Tetragonal KMn4As3 from first principles

KMn4As3 was derived from KBe4As3 (P4/mmm) by replacing Be by Mn.

Structure relaxed by r2SCAN in the program VASP. Also run on that structure: the hybrid HSE06 (VASP) and PBEsol+SOC (VASP). Relaxed separately: PBEsol (Quantum ESPRESSO).

Computing times, on virtual CPUs of a shared AMD EPYC server
Method | k-points | One run
r2SCAN (VASP) | 10×10×4 | not given
r2SCAN (GPAW) | 10×10×4 | 13 min on 8 CPUs
PBEsol (Quantum ESPRESSO) | 10×10×4 | not given
PBEsol+SOC (VASP) | 10×10×4 | not given
HSE06 (VASP) | 6×6×2 | not given
PBEsol+DMFT (w2dynamics) | 8×8×4 | not given
One run is the wall time to compute the 8-atom cell from scratch, at fixed geometry with those k-points, plus any analysis of its bands, orbitals and charges, which differs between methods. DMFT's k-points and times are for primitive cells, which can have fewer atoms, and one run covers its bands and all the iterations of its loop.

r2SCAN tends to overstate a metal's moments. The formation energy's elemental references include antiferromagnetic fcc Mn. The density of states is a broadened average over interpolated bands, and can be 20% or more from the value at the Fermi level itself. Bulk KMn4As3 was computed with parallel spins. At its relaxed geometry under PBEsol, one antiparallel start ends about 45 meV per magnetic atom higher, and no other order was tried. That test may not hold for r2SCAN, which finds much larger moments.

Property | r2SCAN | HSE06 | PBEsol | PBEsol+SOC
Formation energy (eV/atom) | −0.393 | n/a | −0.169 | n/a
Spin moment per atom (μB) | 2.18 | 2.38 | 1.12 | 1.79
Volume per atom (Å³) | 22.37 | n/a | 17.69 | n/a
Density of states at E_F (states/eV per atom) | 0.63 | n/a | 0.58 | 0.91

It has no band gap in r2SCAN, and the states at the Fermi level are mainly Mn d. Dynamical mean-field theory (PBEsol+DMFT in w2dynamics; U = 6 eV and J = 0.76 eV on Mn d; a static U of 2 eV on As p) describes the paramagnet at 600 K. Such results depend on U and J, and some true Mott insulators stay metals. The paramagnet is a bad metal, in which d electrons of Mn scatter too strongly to form quasiparticles, so it has no mass enhancement. It has unscreened d moments of up to 3.8 μB.

At 0 K, the machine-learned potential PET-OMat-S finds no imaginary vibration in a supercell of 32 atoms.

data_KMn4As3
_symmetry_space_group_name_H-M 'P4/mmm'
_symmetry_Int_Tables_number 123
_cell_length_a 4.25
_cell_length_b 4.25
_cell_length_c 9.909
_cell_angle_alpha 90
_cell_angle_beta 90
_cell_angle_gamma 90
loop_
_atom_site_label
_atom_site_fract_x
_atom_site_fract_y
_atom_site_fract_z
Mn1 0 0.5 0.3416
K1 0 0 0
As1 0 0 0.5
As2 0.5 0.5 0.201